Computed properties of Mn2N (P63/mmc)

The starting structure is a calculated one from the Alexandria database (agm002164656).

How was it computed?
Our DFT code relaxed the cell in r2SCAN, with our DFT code's soft PAW datasets, plane waves to 500 eV, Gaussian smearing of 0.1 eV. A copy was also relaxed with the hybrid HSE06 (our DFT code) and PBEsol (our DFT code).

Computing times, on virtual CPUs of a shared AMD EPYC server
Method | k-points | One run
r2SCAN (our DFT code) | 16×16×4 | 32 s on 1 CPU
r2SCAN (VASP) | 16×16×4 | not given
PBEsol (our DFT code) | 16×16×4 | 22 s on 1 CPU
revTPSS (VASP) | 16×16×4 | not given
TM (VASP) | 16×16×4 | not given
HSE06 (our DFT code) | 13×13×3 | 68 s on 2 CPUs
HISS (our DFT code) | 13×13×3 | 63 s on 2 CPUs
RPA@r2SCAN (VASP) | n/a | not given
PBEsol+DMFT (w2dynamics) | 28×28×8 | not given
One run is the wall time to compute the 6-atom cell from scratch, at fixed geometry with those k-points, plus any analysis of its bands, orbitals and charges, which differs between methods. The RPA's time for a cell covers about twenty starts of its program, on the primitive cell and several k-meshes, which count as one run. DMFT's k-points and times are for primitive cells, which can have fewer atoms, and one run covers its bands and all the iterations of its loop.

The properties listed below are for a state with no moment on Mn. The formation energy's elemental references include antiferromagnetic fcc Mn. HSE06 tends to make a metal's bands too wide and its moments too large, so a GGA is often nearer to measurement. The density of states is a broadened average over interpolated bands, and can be 20% or more from the value at the Fermi level itself.

What does the calculation predict?
Formation energy (eV/atom): r2SCAN gives −0.085, PBEsol gives −0.482
Volume per atom (Å³): r2SCAN gives 8.59, HSE06 gives 8.49, PBEsol gives 8.47
Bulk modulus (GPa): r2SCAN gives 347, HSE06 gives 315, PBEsol gives 353
Density of states at E_F (states/eV per atom): r2SCAN gives 0.82, HSE06 gives 0.47, PBEsol gives 0.85
Shear modulus (GPa): r2SCAN gives 203, HSE06 gives 218, PBEsol gives 206

It has no band gap in r2SCAN, and the states at the Fermi level are mainly Mn d. It has none in HSE06 or HISS either. Local-orbital vdW-DF-C09 in the program SIESTA disagrees on the formation energy, giving −0.664 eV/atom. Dynamical mean-field theory (PBEsol+DMFT in w2dynamics; U = 6.8 eV and J = 0.76 eV on Mn d; a static U of 6 eV on N p) describes the paramagnet at 600 K. Such results depend on U and J, and some true Mott insulators stay metals. The paramagnet is a Fermi liquid. It has a mass enhancement of 1.5 and no large unscreened d moment.

What is known of its stability?
At 0 K, PBEsol finds no imaginary vibration at the zone centre. The RPA's numerical error is about 5 meV per atom in a crystal with a clear gap and 15 in one without, or at times three times that, so it doesn't resolve smaller differences. Its formation energies count from magnetic elements whose own energies can be 0.1 to 0.2 eV per atom off. In RPA@r2SCAN (VASP), at the r2SCAN geometry, this crystal's formation energy from the elements is −0.280 eV/atom.

Where are the atoms?
data_Mn2N
_symmetry_space_group_name_H-M 'P63/mmc'
_symmetry_Int_Tables_number 194
_cell_length_a 2.606
_cell_length_b 2.606
_cell_length_c 8.76
_cell_angle_alpha 90
_cell_angle_beta 90
_cell_angle_gamma 120
loop_
_atom_site_label
_atom_site_fract_x
_atom_site_fract_y
_atom_site_fract_z
N1 0.3333 0.6667 0.25
Mn1 0.6667 0.3333 0.1092